Relaxed structures: YPtBi

The amount of Zn in strained YPtBi was varied, by putting it in place of one Pt atom in cells of 24 and 12 atoms. In each cell the atoms and the lattice normal to the strained plane relaxed.

YPtBi (R3m), under -1.5% of biaxial strain in the (111) plane, relaxed in r2SCAN (VASP):
{"group": "R3m", "cell": {"a": 4.631, "c": 11.854}, "sites": [["Bi", "3a", 0, 0, 0.0018], ["Pt", "3a", 0, 0, 0.2503], ["Y", "3a", 0, 0, 0.4979]]}

YPtBi (R3m), under -1.5% of biaxial strain in the (111) plane, relaxed in PBE (CP2K):
{"group": "R3m", "cell": {"a": 4.631, "c": 12.045}, "sites": [["Bi", "3a", 0, 0, 0.0028], ["Pt", "3a", 0, 0, 0.2499], ["Y", "3a", 0, 0, 0.4973]]}

Zn substituting for Pt in YPtBi (R3m), under -1.5% of biaxial strain in the (111) plane, 12.5% Zn, relaxed in PBEsol (GPAW):
{"group": "R3m", "cell": {"a": 9.262, "c": 23.51}, "sites": [["Bi", "3a", 0, 0, 0.4995], ["Bi", "3a", 0, 0, 0.9985], ["Bi", "9b", 0.0034, 0.5017, 0.4994], ["Bi", "9b", 0.167, 0.3339, 0.3325], ["Pt", "3a", 0, 0, 0.8754], ["Pt", "9b", 0.0018, 0.5009, 0.8744], ["Pt", "9b", 0.1676, 0.3351, 0.7088], ["Y", "3a", 0, 0, 0.2475], ["Y", "3a", 0, 0, 0.751], ["Y", "9b", 0.0064, 0.5032, 0.7521], ["Y", "9b", 0.1667, 0.3334, 0.5843], ["Zn", "3a", 0, 0, 0.374]]}

Zn substituting for Pt in YPtBi (R3m), under -1.5% of biaxial strain in the (111) plane, 12.5% Zn, relaxed in PBE (CP2K):
{"group": "R3m", "cell": {"a": 9.262, "c": 24.408}, "sites": [["Bi", "3a", 0, 0, 0.4979], ["Bi", "3a", 0, 0, 0.9977], ["Bi", "9b", 0.0021, 0.501, 0.9985], ["Bi", "9b", 0.0045, 0.5022, 0.4987], ["Pt", "3a", 0, 0, 0.8761], ["Pt", "9b", 0.0014, 0.5007, 0.8742], ["Pt", "9b", 0.1674, 0.3348, 0.7089], ["Y", "3a", 0, 0, 0.2469], ["Y", "3a", 0, 0, 0.7515], ["Y", "9b", 0.0009, 0.5005, 0.2519], ["Y", "9b", 0.0086, 0.5043, 0.7533], ["Zn", "3a", 0, 0, 0.3733]]}

Zn substituting for Pt in YPtBi (R3m), under -1.5% of biaxial strain in the (111) plane, 25% Zn, relaxed in PBEsol (GPAW):
{"group": "R3m", "cell": {"a": 9.262, "c": 11.881}, "sites": [["Bi", "3a", 0, 0, 0.0007], ["Bi", "9b", 0.0053, 0.5026, 0.0018], ["Pt", "9b", 0.0006, 0.5003, 0.2508], ["Y", "3a", 0, 0, 0.5054], ["Y", "9b", 0.0046, 0.5023, 0.4953], ["Zn", "3a", 0, 0, 0.2501]]}

Zn substituting for Pt in YPtBi (R3m), under -1.5% of biaxial strain in the (111) plane, 25% Zn, relaxed in r2SCAN (VASP):
{"group": "R3m", "cell": {"a": 9.262, "c": 12.205}, "sites": [["Bi", "3a", 0, 0, 0], ["Bi", "9b", 0.0083, 0.5042, 0.0018], ["Pt", "9b", 0.1668, 0.3335, 0.5847], ["Y", "3a", 0, 0, 0.5088], ["Y", "9b", 0.0051, 0.5025, 0.4931], ["Zn", "3a", 0, 0, 0.2524]]}

Zn substituting for Pt in YPtBi (R3m), under -1.5% of biaxial strain in the (111) plane, 25% Zn, relaxed in PBE (CP2K):
{"group": "R3m", "cell": {"a": 9.262, "c": 12.404}, "sites": [["Bi", "3a", 0, 0, 0.0023], ["Bi", "9b", 0.0085, 0.5043, 0.0028], ["Pt", "9b", 0.1668, 0.3335, 0.584], ["Y", "3a", 0, 0, 0.5085], ["Y", "9b", 0.0063, 0.5031, 0.4923], ["Zn", "3a", 0, 0, 0.2519]]}
